Relaxed structures: In6Se5S

One point defect at a time was put into In6Se5S: In vacancy (site 2 of 6); Li interstitial. The perfect cell has 36 atoms. Its lattice was held, and the atoms relaxed.

In6Se5S (P1), relaxed in r2SCAN+D3(BJ):
36
Lattice="2.3041 -4.0001 -8.3942 10.3845 2.0001 0.0043 -2.3041 -8.0003 8.3942" pbc="T T T"
In 2.304 -4.001 -8.388
In 2.312 -4 -5.602
In 9.215 -4 -5.596
In 5.776 -2 -5.608
Se 3.469 -6 -4.33
Se 10.381 -6 -4.334
Se 6.91 -4 -4.318
Se 3.469 -2 -4.33
Se 10.381 -2 -4.334
Se 1.178 -10.001 -1.262
Se 1.178 -6.001 -1.262
Se 8.053 -6 -1.251
Se 1.178 -2.001 -1.262
Se 8.053 -2 -1.251
S 4.616 -8 -1.112
S 4.616 -4 -1.112
S 4.616 0 -1.112
In 3.499 -10 -0.002
In 0 -8.001 0.006
In 6.884 -8 0.015
In 3.499 -6 -0.002
In 0 -4.001 0.006
In 6.884 -4 0.015
In 3.499 -2 -0.002
In 6.884 0 0.015
In 0.007 -8 2.793
In 6.911 -8 2.798
In 3.472 -6 2.786
In 0.007 -4 2.793
In 6.911 -4 2.798
In 3.472 -2 2.786
Se 4.606 -8 4.076
Se 1.165 -6 4.064
Se 8.077 -6 4.06
Se 4.606 -4 4.076
Se 5.748 -6 7.143

In6Se5S (P1), relaxed in PBE+D3(BJ):
36
Lattice="2.3113 -4.014 -8.2651 10.4198 2.007 0.005 -2.3113 -8.0281 8.2651" pbc="T T T"
In 2.32 -4.014 -5.485
In 9.244 -4.014 -5.485
In 5.796 -2.006 -5.5
Se 3.483 -6.021 -4.196
Se 10.414 -6.021 -4.202
Se 6.931 -4.013 -4.187
Se 3.483 -2.007 -4.196
Se 10.414 -2.007 -4.202
Se 1.18 -10.036 -1.307
Se 1.18 -6.022 -1.307
Se 8.082 -6.022 -1.296
Se 1.18 -2.007 -1.307
Se 8.082 -2.008 -1.296
S 4.632 -8.028 -1.159
S 4.632 -4.014 -1.159
S 4.632 0 -1.159
In 3.513 -10.035 -0.032
In 6.907 -8.028 -0.01
In 3.513 -6.021 -0.032
In 10.42 -6.021 -0.009
In 6.907 -4.014 -0.01
In 3.513 -2.007 -0.032
In 10.42 -2.007 -0.009
In 6.907 0 -0.01
In 0.008 -8.028 2.78
In 6.933 -8.028 2.78
In 3.484 -6.02 2.765
In 0.008 -4.014 2.78
In 6.933 -4.014 2.78
In 3.484 -2.006 2.765
Se 4.62 -8.027 4.078
Se 1.172 -6.021 4.069
Se 8.102 -6.021 4.063
Se 4.62 -4.013 4.078
Se 5.77 -6.022 6.969
In 8.109 -6.021 8.256

A neutral In vacancy (site 2 of 6) in In6Se5S (P1), 36-atom cell, relaxed in r2SCAN+D3(BJ):
35
Lattice="2.3041 -4.0001 -8.3942 10.3845 2.0001 0.0043 -2.3041 -8.0003 8.3942" pbc="T T T"
In 2.315 -3.999 -6.97
In 5.808 -1.997 -5.559
In 9.22 -4.03 -5.547
Se 3.302 -5.74 -4.899
Se 3.301 -2.26 -4.875
Se 10.688 -1.99 -4.852
Se 10.394 -6.022 -4.278
Se 6.932 -3.989 -4.244
Se 1.206 -6.014 -1.306
Se 8.044 -5.994 -1.23
Se 8.051 -2.021 -1.229
S 4.614 -8.002 -1.102
S 4.606 -4.012 -1.081
S 4.649 0.017 -1.105
Se 1.033 -10.247 -0.657
Se 1.03 -1.735 -0.693
In 3.543 -10 0.045
In -0.013 -7.944 0.049
In 3.485 -6.012 0.027
In 0.014 -4.045 0.011
In 3.535 -1.986 0.028
In 6.86 -7.957 0.087
In 6.877 -4.009 0.06
In 6.89 -0.032 0.065
In -0.043 -7.956 2.837
In 3.446 -6.018 2.845
In -0.003 -4.057 2.797
In 3.513 -1.986 2.813
In 6.889 -7.957 2.867
In 6.904 -4.022 2.869
Se 4.575 -4.009 4.131
Se 4.589 -8.002 4.171
Se 1.157 -6.003 4.158
Se 8.064 -5.993 4.179
Se 6.056 -5.983 7.757

A neutral In vacancy (site 2 of 6) in In6Se5S (P1), 36-atom cell, relaxed in PBE+D3(BJ):
35
Lattice="2.3113 -4.014 -8.2651 10.4198 2.007 0.005 -2.3113 -8.0281 8.2651" pbc="T T T"
In 2.319 -4.01 -6.867
In 9.254 -4.039 -5.435
In 5.82 -2 -5.449
Se 3.305 -5.746 -4.767
Se 3.305 -2.283 -4.735
Se 10.743 -2 -4.71
Se 10.432 -6.044 -4.148
Se 6.954 -4.004 -4.12
Se 1.212 -6.036 -1.355
Se 8.073 -6.017 -1.265
Se 8.079 -2.031 -1.274
S 4.632 -8.031 -1.148
S 4.625 -4.024 -1.132
S 4.665 0.018 -1.148
Se 1.024 -1.725 -0.751
Se 1.024 -10.294 -0.712
In 3.546 -10.033 0.013
In -0.007 -7.973 0.028
In 3.502 -6.031 -0.005
In 0.02 -4.053 -0.021
In 6.898 -4.021 0.04
In 3.54 -1.994 -0.01
In 6.915 -0.028 0.038
In 6.883 -7.994 0.065
In -0.039 -7.989 2.831
In 3.459 -6.038 2.823
In 0.003 -4.068 2.778
In 3.521 -1.995 2.792
In 6.915 -7.993 2.859
In 6.926 -4.038 2.856
Se 4.589 -4.021 4.135
Se 4.602 -8.029 4.175
Se 1.163 -6.02 4.162
Se 8.09 -6.014 4.188
Se 6.091 -6.004 7.572

A neutral Li interstitial in In6Se5S (P1), 36-atom cell, relaxed in r2SCAN+D3(BJ):
37
Lattice="2.3041 -4.0001 -8.3942 10.3845 2.0001 0.0043 -2.3041 -8.0003 8.3942" pbc="T T T"
In 9.214 -4.017 -5.85
In 2.345 -4.023 -5.615
In 5.761 -1.991 -5.624
Se 10.338 -5.942 -4.369
Se 6.979 -4.01 -4.397
Se 10.356 -2.071 -4.412
Se 3.497 -5.976 -4.269
Se 3.48 -2.041 -4.287
Li 9.243 -4.015 -2.744
Se 1.167 -9.965 -1.276
Se 1.173 -2.009 -1.291
Se 1.152 -5.986 -1.193
Se 8.077 -5.958 -1.182
Se 8.101 -2.057 -1.239
S 4.554 0.006 -1.211
S 4.614 -7.984 -1.143
S 4.635 -3.995 -1.128
In 6.854 0.048 -0.218
In 3.497 -9.99 -0.032
In 6.865 -8.022 0.009
In 3.544 -5.99 0.012
In 3.499 -1.996 -0.031
In 0.028 -8.021 0.1
In 6.848 -3.985 0.097
In 0.03 -3.947 0.09
In 6.884 -7.994 2.808
In 3.445 -6.007 2.819
In 3.468 -2.038 2.773
In 0.008 -8.021 2.879
In 0.042 -3.985 2.876
In 6.873 -4.038 2.876
Se 4.592 -8.015 4.103
Se 1.156 -6.005 4.14
Se 8.067 -6.03 4.126
Se 4.572 -4.004 4.136
Se 5.786 -5.936 7.054
In -2.288 -7.994 8.373

A neutral Li interstitial in In6Se5S (P1), 36-atom cell, relaxed in PBE+D3(BJ):
37
Lattice="2.3113 -4.014 -8.2651 10.4198 2.007 0.005 -2.3113 -8.0281 8.2651" pbc="T T T"
In 9.243 -4.036 -5.748
In 2.358 -4.044 -5.502
In 5.782 -2 -5.516
Se 6.999 -4.026 -4.27
Se 10.393 -2.082 -4.286
Se 10.374 -5.966 -4.243
Se 3.495 -2.053 -4.155
Se 3.514 -5.997 -4.131
Li 9.279 -4.03 -2.697
Se 1.165 -9.995 -1.327
Se 8.129 -2.061 -1.277
Se 1.174 -2.018 -1.345
S 4.56 0.008 -1.257
S 4.629 -8.01 -1.188
Se 1.161 -6.006 -1.231
Se 8.099 -5.982 -1.223
S 4.652 -4.008 -1.178
In 6.87 0.056 -0.253
In 3.503 -10.02 -0.062
In 3.507 -2.006 -0.062
In 6.882 -8.053 -0.007
In 3.565 -6.007 -0.01
In 0.024 -8.048 0.079
In 0.033 -3.958 0.069
In 6.868 -3.998 0.07
In 6.905 -8.024 2.799
In 3.461 -6.026 2.805
In 3.479 -2.048 2.752
In 0.016 -8.051 2.866
In 6.892 -4.054 2.857
In 0.047 -3.996 2.862
Se 4.604 -8.046 4.109
Se 8.098 -6.05 4.125
Se 1.164 -6.025 4.144
Se 4.588 -4.015 4.142
Se 5.809 -5.949 6.882
In -2.29 -8.023 8.22
